Computed properties of PtSnO2 (R-3m)

This crystal was built from PtCoO2 (R-3m) by replacing Co by Sn.

The geometry is from PBEsol (VASP, 520 eV cutoff) under symmetry constraints. Values from the machine-learned potential PET-MAD-S 1.6 follow a separate relaxation.

Computing times, on virtual CPUs of a shared server
Method | k-points | One run
PBEsol (VASP) | 16×16×16 | 2.8 min on 1 CPU
r2SCAN (VASP) | 16×16×16 | 4.2 min on 4 CPUs
PET-MAD-S 1.6 | n/a | under 1 s on 1 CPU
One run is the wall time to compute the 4-atom cell from scratch, at fixed geometry with those k-points, plus any analysis of its bands, orbitals and charges, which differs between methods.

A machine-learned potential finds that this structure, once disturbed, distorts and gains at least 207 meV per atom. The plasma energy is the unscreened one, from the bands' slopes on the Fermi surface, which was sampled on a fine grid of its own, and not on the k-mesh. It is not the plasmon's energy, which is shifted by transitions between bands. Among metals that have been measured, Drude fits to optical data mostly come within 10% of such values for simple and noble metals. They are up to about 40% lower for transition metals and their compounds, and lower still for strongly correlated ones. The mean over directions is a root mean square, and can be far from the value in any one direction: here the values in the basal plane and along c differ by a factor of up to 2.0. Spin-orbit coupling can matter with Pt: in tests on metals with 5d elements, it lowered the plasma energy by 5% typically and 17% at most. The product ρλ of resistivity and mean free path follows from the Fermi surface alone, which was sampled on a fine grid of its own, and not on the k-mesh. It assumes one mean free path λ for all electrons, and gives neither ρ nor λ by itself. The smaller it is, the less resistivity a thin film's or wire's surfaces add. As a guide to real films it is rough: among metals that have been measured, fits to resistivity against thickness match it for some, and are larger for most, at times tenfold. The mean over directions is a harmonic one, and can be far from the value in any one direction: here the values in the basal plane and along c differ by a factor of up to 4.1. Spin-orbit coupling can matter with Pt: in tests on W and Pt, it raised ρλ by 10 to 25%.

Property | PBEsol | PET-MAD-S 1.6
Formation energy (eV/atom) | −0.697 | n/a
Volume per atom (Å³) | 14.51 | 14.43
Drude plasma energy (mean over directions), in eV | 4.49 | n/a
Resistivity times mean free path, ρλ (mean over directions), in 10⁻¹⁶ Ω m² | 13.9 | n/a

It has no band gap in PBEsol.

At 0 K, PET-MAD-S 1.6 finds it unstable, with imaginary vibration in a supercell of 16 atoms (down to 43i cm⁻¹).

data_PtSnO2
_symmetry_space_group_name_H-M 'R-3m'
_symmetry_Int_Tables_number 166
_cell_length_a 3.263
_cell_length_b 3.263
_cell_length_c 18.888
_cell_angle_alpha 90
_cell_angle_beta 90
_cell_angle_gamma 120
loop_
_atom_site_label
_atom_site_fract_x
_atom_site_fract_y
_atom_site_fract_z
O1 0 0 0.107
Sn1 0 0 0.5
Pt1 0 0 0